Relaxed structures: GeSi5

Biaxial strain was applied to GeSi5 in the (001) plane. Positive strain is tensile. The atoms and the rest of the lattice relaxed, so that the only stress is the imposed one.

GeSi5 (P2/c), relaxed in HSE06 (our DFT code):
{"group": "P2/c", "cell": {"a": 5.476, "b": 5.475, "c": 8.657, "beta": 108.43}, "sites": [["Ge", "2f", 0.5, 0.1233, 0.75], ["Si", "2e", 0, 0.3735, 0.25], ["Si", "4g", 0.1627, 0.1284, 0.0814], ["Si", "4g", 0.3308, 0.3784, 0.9174]]}

GeSi5 (P2/c), relaxed in LDA (VASP):
{"group": "P2/c", "cell": {"a": 5.449, "b": 5.449, "c": 8.616, "beta": 108.43}, "sites": [["Ge", "2f", 0.5, 0.1231, 0.75], ["Si", "2e", 0, 0.3733, 0.25], ["Si", "4g", 0.1623, 0.1287, 0.0812], ["Si", "4g", 0.3306, 0.3787, 0.9174]]}

GeSi5 (P2/c), relaxed in BEEF-vdW (VASP):
{"group": "P2/c", "cell": {"a": 5.508, "b": 5.508, "c": 8.708, "beta": 108.43}, "sites": [["Ge", "2f", 0.5, 0.1231, 0.75], ["Si", "2e", 0, 0.3731, 0.25], ["Si", "4g", 0.1617, 0.1292, 0.081], ["Si", "4g", 0.3301, 0.3792, 0.9176]]}

GeSi5 (P2/c), relaxed in MS2 (VASP):
{"group": "P2/c", "cell": {"a": 5.468, "b": 5.468, "c": 8.646, "beta": 108.43}, "sites": [["Ge", "2f", 0.5, 0.123, 0.75], ["Si", "2e", 0, 0.3731, 0.25], ["Si", "4g", 0.1619, 0.1291, 0.081], ["Si", "4g", 0.3303, 0.3791, 0.9175]]}

GeSi5 (P2/c), +1% biaxial strain in the (001) plane, relaxed in HSE06 (our DFT code):
{"group": "P2/c", "cell": {"a": 5.53, "b": 5.53, "c": 8.609, "beta": 108.73}, "sites": [["Ge", "2f", 0.5, 0.1234, 0.75], ["Si", "2e", 0, 0.3735, 0.25], ["Si", "4g", 0.1626, 0.1284, 0.0814], ["Si", "4g", 0.3308, 0.3784, 0.9174]]}

GeSi5 (P2/c), +1% biaxial strain in the (001) plane, relaxed in PBEsol (our DFT code):
{"group": "P2/c", "cell": {"a": 5.523, "b": 5.522, "c": 8.592, "beta": 108.74}, "sites": [["Ge", "2f", 0.5, 0.1233, 0.75], ["Si", "2e", 0, 0.3735, 0.25], ["Si", "4g", 0.1627, 0.1284, 0.0813], ["Si", "4g", 0.3308, 0.3784, 0.9174]]}

GeSi5 (P2/c), +1% biaxial strain in the (001) plane, relaxed in r2SCAN (our DFT code):
{"group": "P2/c", "cell": {"a": 5.532, "b": 5.532, "c": 8.611, "beta": 108.73}, "sites": [["Ge", "2f", 0.5, 0.1235, 0.75], ["Si", "2e", 0, 0.3736, 0.25], ["Si", "4g", 0.1629, 0.1282, 0.0815], ["Si", "4g", 0.3309, 0.3782, 0.9174]]}

GeSi5 (P2/c), +1% biaxial strain in the (001) plane, relaxed in BEEF-vdW (VASP):
{"group": "P2/c", "cell": {"a": 5.563, "b": 5.563, "c": 8.661, "beta": 108.73}, "sites": [["Ge", "2f", 0.5, 0.1232, 0.75], ["Si", "2e", 0, 0.3731, 0.25], ["Si", "4g", 0.1617, 0.1291, 0.081], ["Si", "4g", 0.3301, 0.3792, 0.9176]]}

GeSi5 (P2/c), +1% biaxial strain in the (001) plane, relaxed in MS2 (VASP):
{"group": "P2/c", "cell": {"a": 5.523, "b": 5.523, "c": 8.595, "beta": 108.74}, "sites": [["Ge", "2f", 0.5, 0.123, 0.75], ["Si", "2e", 0, 0.3732, 0.25], ["Si", "4g", 0.1619, 0.129, 0.081], ["Si", "4g", 0.3303, 0.379, 0.9176]]}

GeSi5 (P2/c), +2% biaxial strain in the (001) plane, relaxed in HSE06 (our DFT code):
{"group": "P2/c", "cell": {"a": 5.585, "b": 5.585, "c": 8.56, "beta": 109.04}, "sites": [["Ge", "2f", 0.5, 0.1234, 0.75], ["Si", "2e", 0, 0.3735, 0.25], ["Si", "4g", 0.1626, 0.1284, 0.0814], ["Si", "4g", 0.3308, 0.3784, 0.9174]]}

GeSi5 (P2/c), +2% biaxial strain in the (001) plane, relaxed in PBEsol (our DFT code):
{"group": "P2/c", "cell": {"a": 5.578, "b": 5.577, "c": 8.539, "beta": 109.06}, "sites": [["Ge", "2f", 0.5, 0.1234, 0.75], ["Si", "2e", 0, 0.3735, 0.25], ["Si", "4g", 0.1627, 0.1284, 0.0813], ["Si", "4g", 0.3308, 0.3784, 0.9174]]}

GeSi5 (P2/c), +2% biaxial strain in the (001) plane, relaxed in r2SCAN (our DFT code):
{"group": "P2/c", "cell": {"a": 5.587, "b": 5.586, "c": 8.563, "beta": 109.03}, "sites": [["Ge", "2f", 0.5, 0.1235, 0.75], ["Si", "2e", 0, 0.3736, 0.25], ["Si", "4g", 0.1629, 0.1281, 0.0815], ["Si", "4g", 0.3309, 0.3781, 0.9174]]}

GeSi5 (P2/c), +2% biaxial strain in the (001) plane, relaxed in BEEF-vdW (VASP):
{"group": "P2/c", "cell": {"a": 5.618, "b": 5.618, "c": 8.614, "beta": 109.03}, "sites": [["Ge", "2f", 0.5, 0.1231, 0.75], ["Si", "2e", 0, 0.3731, 0.25], ["Si", "4g", 0.1617, 0.1292, 0.081], ["Si", "4g", 0.3301, 0.3792, 0.9176]]}

GeSi5 (P2/c), +2% biaxial strain in the (001) plane, relaxed in MS2 (VASP):
{"group": "P2/c", "cell": {"a": 5.578, "b": 5.578, "c": 8.545, "beta": 109.05}, "sites": [["Ge", "2f", 0.5, 0.1231, 0.75], ["Si", "2e", 0, 0.3732, 0.25], ["Si", "4g", 0.1619, 0.129, 0.081], ["Si", "4g", 0.3303, 0.379, 0.9176]]}

GeSi5 (P2/c), +3% biaxial strain in the (001) plane, relaxed in HSE06 (our DFT code):
{"group": "P2/c", "cell": {"a": 5.64, "b": 5.64, "c": 8.511, "beta": 109.34}, "sites": [["Ge", "2f", 0.5, 0.1234, 0.75], ["Si", "2e", 0, 0.3735, 0.25], ["Si", "4g", 0.1626, 0.1284, 0.0814], ["Si", "4g", 0.3308, 0.3784, 0.9175]]}

GeSi5 (P2/c), +3% biaxial strain in the (001) plane, relaxed in PBEsol (our DFT code):
{"group": "P2/c", "cell": {"a": 5.632, "b": 5.632, "c": 8.477, "beta": 109.4}, "sites": [["Ge", "2f", 0.5, 0.1234, 0.75], ["Si", "2e", 0, 0.3735, 0.25], ["Si", "4g", 0.1626, 0.1284, 0.0813], ["Si", "4g", 0.3308, 0.3784, 0.9174]]}

GeSi5 (P2/c), +3% biaxial strain in the (001) plane, relaxed in r2SCAN (our DFT code):
{"group": "P2/c", "cell": {"a": 5.641, "b": 5.641, "c": 8.515, "beta": 109.34}, "sites": [["Ge", "2f", 0.5, 0.1235, 0.75], ["Si", "2e", 0, 0.3736, 0.25], ["Si", "4g", 0.1628, 0.1281, 0.0815], ["Si", "4g", 0.3309, 0.3781, 0.9175]]}

GeSi5 (P2/c), +3% biaxial strain in the (001) plane, relaxed in LDA (VASP):
{"group": "P2/c", "cell": {"a": 5.613, "b": 5.612, "c": 8.445, "beta": 109.41}, "sites": [["Ge", "2f", 0.5, 0.1233, 0.75], ["Si", "2e", 0, 0.3734, 0.25], ["Si", "4g", 0.1623, 0.1286, 0.0812], ["Si", "4g", 0.3306, 0.3786, 0.9175]]}

GeSi5 (P2/c), +3% biaxial strain in the (001) plane, relaxed in BEEF-vdW (VASP):
{"group": "P2/c", "cell": {"a": 5.673, "b": 5.673, "c": 8.567, "beta": 109.34}, "sites": [["Ge", "2f", 0.5, 0.1233, 0.75], ["Si", "2e", 0, 0.373, 0.25], ["Si", "4g", 0.1616, 0.1291, 0.081], ["Si", "4g", 0.33, 0.3793, 0.9177]]}

GeSi5 (P2/c), +3% biaxial strain in the (001) plane, relaxed in MS2 (VASP):
{"group": "P2/c", "cell": {"a": 5.632, "b": 5.633, "c": 8.494, "beta": 109.36}, "sites": [["Ge", "2f", 0.5, 0.1231, 0.75], ["Si", "2e", 0, 0.3732, 0.25], ["Si", "4g", 0.1618, 0.129, 0.081], ["Si", "4g", 0.3303, 0.379, 0.9176]]}

GeSi5 (P2/c), +3% biaxial strain in the (001) plane, other dimensions held, relaxed in HSE06 (our DFT code):
{"group": "P2/c", "cell": {"a": 5.64, "b": 5.64, "c": 8.683, "beta": 108.95}, "sites": [["Ge", "2f", 0.5, 0.1234, 0.75], ["Si", "2e", 0, 0.3735, 0.25], ["Si", "4g", 0.1626, 0.1284, 0.0814], ["Si", "4g", 0.3307, 0.3784, 0.9175]]}

GeSi5 (P2/c), +3% biaxial strain in the (001) plane, other dimensions held, relaxed in PBEsol (our DFT code):
{"group": "P2/c", "cell": {"a": 5.632, "b": 5.632, "c": 8.672, "beta": 108.95}, "sites": [["Ge", "2f", 0.5, 0.1234, 0.75], ["Si", "2e", 0, 0.3735, 0.25], ["Si", "4g", 0.1626, 0.1284, 0.0814], ["Si", "4g", 0.3307, 0.3784, 0.9174]]}

GeSi5 (P2/c), +3% biaxial strain in the (001) plane, other dimensions held, relaxed in r2SCAN (our DFT code):
{"group": "P2/c", "cell": {"a": 5.641, "b": 5.641, "c": 8.686, "beta": 108.95}, "sites": [["Ge", "2f", 0.5, 0.1235, 0.75], ["Si", "2e", 0, 0.3736, 0.25], ["Si", "4g", 0.1628, 0.1282, 0.0815], ["Si", "4g", 0.3309, 0.3782, 0.9175]]}

GeSi5 (P2/c), +3% biaxial strain in the (001) plane, other dimensions held, relaxed in BEEF-vdW (VASP):
{"group": "P2/c", "cell": {"a": 5.673, "b": 5.673, "c": 8.735, "beta": 108.94}, "sites": [["Ge", "2f", 0.5, 0.1233, 0.75], ["Si", "2e", 0, 0.373, 0.25], ["Si", "4g", 0.1616, 0.1292, 0.081], ["Si", "4g", 0.3299, 0.3793, 0.9177]]}

GeSi5 (P2/c), +3% biaxial strain in the (001) plane, other dimensions held, relaxed in MS2 (VASP):
{"group": "P2/c", "cell": {"a": 5.632, "b": 5.633, "c": 8.672, "beta": 108.95}, "sites": [["Ge", "2f", 0.5, 0.1231, 0.75], ["Si", "2e", 0, 0.3732, 0.25], ["Si", "4g", 0.1619, 0.129, 0.0811], ["Si", "4g", 0.3302, 0.379, 0.9176]]}
